Relaxed structures: AgAl

In AgAl, every Al atom was replaced by Mg, Co or Ga. Each began in the structure of AgAl, and the atoms and the lattice relaxed within its symmetry.

AgAl (R-3m), relaxed in LAK (VASP):
{"group": "R-3m", "cell": {"a": 2.961, "c": 13.757}, "sites": [["Ag", "3b", 0, 0, 0.5], ["Al", "3a", 0, 0, 0]]}

AgAl (R-3m), relaxed in AM05 (SIESTA):
{"group": "R-3m", "cell": {"a": 2.917, "c": 13.314}, "sites": [["Ag", "3b", 0, 0, 0.5], ["Al", "3a", 0, 0, 0]]}

AgMg (R-3m), relaxed in PBEsol (Quantum ESPRESSO):
{"group": "R-3m", "cell": {"a": 3.014, "c": 13.799}, "sites": [["Ag", "3b", 0, 0, 0.5], ["Mg", "3a", 0, 0, 0]]}

AgMg (R-3m), relaxed in PBE (VASP):
{"group": "R-3m", "cell": {"a": 3.069, "c": 13.991}, "sites": [["Ag", "3b", 0, 0, 0.5], ["Mg", "3a", 0, 0, 0]]}

AgMg (R-3m), relaxed in LAK (VASP):
{"group": "R-3m", "cell": {"a": 3.08, "c": 14.447}, "sites": [["Ag", "3b", 0, 0, 0.5], ["Mg", "3a", 0, 0, 0]]}

AgMg (R-3m), relaxed in AM05 (SIESTA):
{"group": "R-3m", "cell": {"a": 3.022, "c": 13.93}, "sites": [["Ag", "3b", 0, 0, 0.5], ["Mg", "3a", 0, 0, 0]]}

AgGa (R-3m), relaxed in PBEsol (Quantum ESPRESSO):
{"group": "R-3m", "cell": {"a": 2.941, "c": 13.273}, "sites": [["Ag", "3b", 0, 0, 0.5], ["Ga", "3a", 0, 0, 0]]}

AgGa (R-3m), relaxed in PBE (VASP):
{"group": "R-3m", "cell": {"a": 3.014, "c": 13.557}, "sites": [["Ag", "3b", 0, 0, 0.5], ["Ga", "3a", 0, 0, 0]]}

AgGa (R-3m), held on the lattice of AgAl, relaxed in PBEsol (Quantum ESPRESSO):
{"group": "R-3m", "cell": {"a": 2.92, "c": 13.172}, "sites": [["Ag", "3b", 0, 0, 0.5], ["Ga", "3a", 0, 0, 0]]}

AgGa (R-3m), held on the lattice of AgAl, relaxed in PBE (VASP):
{"group": "R-3m", "cell": {"a": 2.964, "c": 13.376}, "sites": [["Ag", "3b", 0, 0, 0.5], ["Ga", "3a", 0, 0, 0]]}
